Crystal record: TiMnMo (Imma)

TiMnMo was modelled from TiCr2 (Fd-3m) by replacing 50% of the Cr by Mo in an ordered pattern, then replacing Cr by Mn.

Our DFT code relaxed the cell in r2SCAN, with our DFT code's soft PAW datasets, plane waves to 500 eV, Gaussian smearing of 0.1 eV. That geometry also served for PBEsol+SOC (VASP). A copy was also relaxed with PBEsol (our DFT code).

Computing times, on virtual CPUs of a shared AMD EPYC server
Method | k-points | One run
r2SCAN (our DFT code) | 10×10×10 | 2.6 min on 1 CPU
PBEsol (our DFT code) | 10×10×10 | 1.8 min on 1 CPU
PBEsol+SOC (VASP) | 10×10×10 | not given
r2SCAN (our DFT code, second run) | 10×10×10 | 62 s on 2 CPUs
One run is the wall time to compute the 6-atom cell from scratch, at fixed geometry with those k-points, plus any analysis of its bands, orbitals and charges, which differs between methods.

r2SCAN tends to overstate a metal's moments. The formation energy's elemental references include antiferromagnetic fcc Mn. The density of states is a broadened average over interpolated bands, and can be 20% or more from the value at the Fermi level itself. Bulk TiMnMo was computed with parallel spins. At its relaxed geometry under PBEsol, one antiparallel start ends within 15 meV per magnetic atom, so the true order is left open. That test may not hold for r2SCAN, which finds much larger moments.

data_TiMnMo
_symmetry_space_group_name_H-M 'Imma'
_symmetry_Int_Tables_number 74
_cell_length_a 5.003
_cell_length_b 5.128
_cell_length_c 7.123
_cell_angle_alpha 90
_cell_angle_beta 90
_cell_angle_gamma 90
loop_
_atom_site_label
_atom_site_fract_x
_atom_site_fract_y
_atom_site_fract_z
Ti1 0 0.25 0.3743
Mn1 0 0 0
Mo1 0.25 0.25 0.75

Formation energy (eV/atom): PBEsol gives −0.108
Spin moment per atom (μB): PBEsol gives 0.11, PBEsol+SOC gives 0.28
Volume per atom (Å³): PBEsol gives 14.34
Bulk modulus (GPa): PBEsol gives 203
Density of states at E_F (states/eV per atom): PBEsol gives 1.01, PBEsol+SOC gives 0.80
Shear modulus (GPa): PBEsol gives 56

The hybrid HSE06 in our DFT code has no result, as its electronic state failed the program's own checks.

At 0 K, r2SCAN finds no imaginary vibration at the zone centre.